Relaxed structures: AlP

Biaxial strain was applied to AlP in the (001) plane. Positive strain is tensile. The atoms and the rest of the lattice relaxed, so that the only stress is the imposed one.

AlP (F-43m), -1.2% biaxial strain in the (001) plane, relaxed in PBEsol (Quantum ESPRESSO):
{"group": "I-4m2", "cell": {"a": 3.82, "c": 5.534}, "sites": [["Al", "2a", 0, 0, 0], ["P", "2c", 0, 0.5, 0.25]]}

AlP (F-43m), -1.2% biaxial strain in the (001) plane, relaxed in PBEsol+D3(BJ) (GPAW):
{"group": "I-4m2", "cell": {"a": 3.796, "c": 5.503}, "sites": [["Al", "2a", 0, 0, 0], ["P", "2c", 0, 0.5, 0.25]]}

AlP (F-43m), -1.2% biaxial strain in the (001) plane, relaxed in r2SCAN (VASP):
{"group": "I-4m2", "cell": {"a": 3.823, "c": 5.536}, "sites": [["Al", "2a", 0, 0, 0], ["P", "2c", 0, 0.5, 0.25]]}

AlP (F-43m), -1.2% biaxial strain in the (001) plane, relaxed in PBE+D3 (CP2K):
{"group": "I-4m2", "cell": {"a": 3.829, "c": 5.544}, "sites": [["Al", "2a", 0, 0, 0], ["P", "2c", 0, 0.5, 0.25]]}

AlP (F-43m), +1.2% biaxial strain in the (001) plane, relaxed in PBEsol (Quantum ESPRESSO):
{"group": "I-4m2", "cell": {"a": 3.912, "c": 5.399}, "sites": [["Al", "2a", 0, 0, 0], ["P", "2d", 0, 0.5, 0.75]]}

AlP (F-43m), +1.2% biaxial strain in the (001) plane, relaxed in PBEsol+D3(BJ) (GPAW):
{"group": "I-4m2", "cell": {"a": 3.888, "c": 5.362}, "sites": [["Al", "2a", 0, 0, 0], ["P", "2d", 0, 0.5, 0.75]]}

AlP (F-43m), +1.2% biaxial strain in the (001) plane, relaxed in r2SCAN (VASP):
{"group": "I-4m2", "cell": {"a": 3.916, "c": 5.407}, "sites": [["Al", "2a", 0, 0, 0], ["P", "2d", 0, 0.5, 0.75]]}

AlP (F-43m), +1.2% biaxial strain in the (001) plane, relaxed in PBE+D3 (CP2K):
{"group": "I-4m2", "cell": {"a": 3.922, "c": 5.416}, "sites": [["Al", "2a", 0, 0, 0], ["P", "2d", 0, 0.5, 0.75]]}

AlP (F-43m), +2.4% biaxial strain in the (001) plane, relaxed in PBEsol (Quantum ESPRESSO):
{"group": "I-4m2", "cell": {"a": 3.959, "c": 5.328}, "sites": [["Al", "2a", 0, 0, 0], ["P", "2c", 0, 0.5, 0.25]]}

AlP (F-43m), +2.4% biaxial strain in the (001) plane, relaxed in PBEsol+D3(BJ) (GPAW):
{"group": "I-4m2", "cell": {"a": 3.934, "c": 5.287}, "sites": [["Al", "2a", 0, 0, 0], ["P", "2c", 0, 0.5, 0.25]]}

AlP (F-43m), +2.4% biaxial strain in the (001) plane, relaxed in r2SCAN (VASP):
{"group": "I-4m2", "cell": {"a": 3.962, "c": 5.34}, "sites": [["Al", "2a", 0, 0, 0], ["P", "2c", 0, 0.5, 0.25]]}

AlP (F-43m), +2.4% biaxial strain in the (001) plane, relaxed in PBE+D3 (CP2K):
{"group": "I-4m2", "cell": {"a": 3.969, "c": 5.349}, "sites": [["Al", "2a", 0, 0, 0], ["P", "2c", 0, 0.5, 0.25]]}

AlP (F-43m), +2.4% biaxial strain in the (001) plane, other dimensions held, relaxed in PBEsol (Quantum ESPRESSO):
{"group": "I-4m2", "cell": {"a": 3.959, "c": 5.467}, "sites": [["Al", "2a", 0, 0, 0], ["P", "2c", 0, 0.5, 0.25]]}

AlP (F-43m), +2.4% biaxial strain in the (001) plane, other dimensions held, relaxed in PBEsol+D3(BJ) (GPAW):
{"group": "I-4m2", "cell": {"a": 3.934, "c": 5.433}, "sites": [["Al", "2a", 0, 0, 0], ["P", "2c", 0, 0.5, 0.25]]}

AlP (F-43m), +2.4% biaxial strain in the (001) plane, other dimensions held, relaxed in r2SCAN (VASP):
{"group": "I-4m2", "cell": {"a": 3.962, "c": 5.472}, "sites": [["Al", "2a", 0, 0, 0], ["P", "2c", 0, 0.5, 0.25]]}

AlP (F-43m), +2.4% biaxial strain in the (001) plane, other dimensions held, relaxed in PBE+D3 (CP2K):
{"group": "I-4m2", "cell": {"a": 3.969, "c": 5.481}, "sites": [["Al", "2a", 0, 0, 0], ["P", "2c", 0, 0.5, 0.25]]}
